Computed properties of TiW2Mn (P4/nmm)

The starting structure is a calculated one from the Open Quantum Materials Database.

How was it computed?
We optimised the atoms and lattice with plane-wave r2SCAN in VASP, keeping the symmetry. For comparison we relaxed it with PBEsol (VASP), the machine-learned potential SevenNet-l3i5 and LAK (VASP).

Computing times, on virtual CPUs of a shared Intel Xeon server
Method | k-points | One run
r2SCAN (VASP) | 9×9×7 | not given
PBEsol (VASP) | 9×9×7 | not given
MGGAC (VASP) | 9×9×7 | not given
LAK (VASP) | 9×9×7 | not given
SevenNet-l3i5 | n/a | under 1 s on 1 CPU
PBEsol+DMFT (w2dynamics) | 8×8×6 | 15 min on 8 CPUs
One run is the wall time to compute the 8-atom cell from scratch, at fixed geometry with those k-points, plus any analysis of its bands, orbitals and charges, which differs between methods. DMFT's k-points and times are for primitive cells, which can have fewer atoms, and one run covers its bands and all the iterations of its loop.

The properties listed below are for a state with no moment on Mn. The formation energy's elemental references include antiferromagnetic fcc Mn. Optical values are for the mean permittivity over polarisations, from direct transitions, broadened by 0.1 eV or more, and lack excitons, local fields and phonons. They have a k-mesh of their own (14×14×10), which can leave them a few per cent off. Free electrons have Gaussian fillings of 0.2 eV here, and an assumed damping of 0.1 eV. In tests on known metals, the reflectance of orange or red light was typically 5 points off, but up to 30 in coloured ones such as copper and gold. In tests on known crystals, the index and extinction at 193 nm were typically 0.1 off, and at times 0.6.

Where are the atoms?
The crystal is tetragonal (P4/nmm). Its primitive cell in POSCAR format:
TiW2Mn
1.0
-4.3454 0 0
0 -4.3454 0
0 0 6.1764
Ti Mn W
2 2 4
Direct
0.5 0 0.269
0 0.5 0.731
0 0 0.5
0.5 0.5 0.5
0 0 0
0.5 0.5 0
0.5 0 0.7428
0 0.5 0.2572

What does the calculation predict?
Property | r2SCAN | PBEsol | SevenNet-l3i5 | LAK
Formation energy (eV/atom) | −0.015 | −0.129 | −0.188 | 0.114
Volume per atom (Å³) | 14.58 | 14.28 | 14.89 | 14.95
Reflectance at 589 nm (%) | 56.0 | 59.4 | n/a | 54.2
Refractive index at 589 nm | 4.14 | 4.18 | n/a | 4.09
Extinction coefficient at 193 nm | 3.09 | 3.10 | n/a | 3.04
Bulk modulus (GPa) | n/a | n/a | 216 | n/a

It has no band gap in r2SCAN, and the states at the Fermi level are mainly W d and Mn d. In GPAW, PBEsol gives an extinction coefficient at 193 nm of 2.85 (while in VASP it gives 3.10). Dynamical mean-field theory (PBEsol+DMFT in w2dynamics; U = 6 eV and J = 0.76 eV on Mn d; U = 3.7 eV and J = 0.57 eV on Ti d) describes the paramagnet at 600 K. Such results depend on U and J. The paramagnet is a Fermi liquid. It has a mass enhancement of 1.1 and no large unscreened d moment.

What is known of its stability?
At 0 K, SevenNet-l3i5 finds no imaginary vibration in a supercell of 64 atoms.